Tetragonal Sr2NbO4 from first principles

The starting structure is a calculated one from the Alexandria database (agm001077757).

Method
Our DFT code relaxed the cell in r2SCAN, with our DFT code's soft PAW datasets, plane waves to 500 eV, Gaussian smearing of 0.1 eV. That geometry also served for the hybrid HSE06 (our DFT code). A copy was also relaxed with PBEsol (our DFT code) and the machine-learned potential MACE-MPA-0.

Computing times, on virtual CPUs of a shared AMD EPYC server
Method | k-points | One run
r2SCAN (our DFT code) | 9×9×9 | 43 s on 1 CPU
r2SCAN (VASP) | 9×9×9 | not given
PBEsol (our DFT code) | 9×9×9 | 23 s on 1 CPU
TASK (VASP) | 9×9×9 | not given
r2SCAN (our DFT code, second run) | 9×9×9 | 36 s on 1 CPU
HSE06 (our DFT code) | 9×9×9 | 46 s on 8 CPUs
HSEsol (our DFT code) | 9×9×9 | 52 s on 8 CPUs
MACE-MPA-0 | n/a | under 1 s on 1 CPU
PBEsol+DMFT (w2dynamics) | 10×10×10 | not given
One run is the wall time to compute the 7-atom cell from scratch, at fixed geometry with those k-points, plus any analysis of its bands, orbitals and charges, which differs between methods. DMFT's k-points and times are for primitive cells, which can have fewer atoms, and one run covers its bands and all the iterations of its loop.

HSE06 tends to make a metal's bands too wide and its moments too large, so a GGA is often nearer to measurement. The density of states is a broadened average over interpolated bands, and can be 20% or more from the value at the Fermi level itself.

Structure
data_Sr2NbO4
_symmetry_space_group_name_H-M 'I4/mmm'
_symmetry_Int_Tables_number 139
_cell_length_a 4.021
_cell_length_b 4.021
_cell_length_c 12.637
_cell_angle_alpha 90
_cell_angle_beta 90
_cell_angle_gamma 90
loop_
_atom_site_label
_atom_site_fract_x
_atom_site_fract_y
_atom_site_fract_z
O1 0 0.5 0
O2 0 0 0.163
Sr1 0 0 0.3545
Nb1 0 0 0

Properties
Property | Method and value
Formation energy (eV/atom) | r2SCAN gives −3.041, PBEsol gives −2.877, MACE-MPA-0 gives −2.897
Volume per atom (Å³) | r2SCAN gives 14.59, PBEsol gives 14.34, MACE-MPA-0 gives 15.00
Bulk modulus (GPa) | PBEsol gives 140, MACE-MPA-0 gives 118
Density of states at E_F (states/eV per atom) | r2SCAN gives 0.41, HSE06 gives 0.33, PBEsol gives 0.40
Shear modulus (GPa) | PBEsol gives 64, MACE-MPA-0 gives 51
Debye temperature from elasticity (K) | PBEsol gives 467, MACE-MPA-0 gives 421
Highest phonon at Γ (cm⁻¹) | PBEsol gives 629, MACE-MPA-0 gives 555

It has no band gap in r2SCAN, and the states at the Fermi level are mainly Nb d. It has none in HSE06 or HSEsol either. Dynamical mean-field theory (PBEsol+DMFT in w2dynamics; U = 3.1 eV and J = 0.48 eV on Nb d; a static U of 8 eV on O p) describes the paramagnet at 600 K. Such results depend on U and J, and some true Mott insulators stay metals. The paramagnet is a Fermi liquid. It has a mass enhancement of 1.4 and no large unscreened d moment.

Stability
At 0 K, PBEsol finds no imaginary vibration at the zone centre, though MACE-MPA-0 finds it unstable, with imaginary vibration in a supercell of 56 atoms (down to 86i cm⁻¹).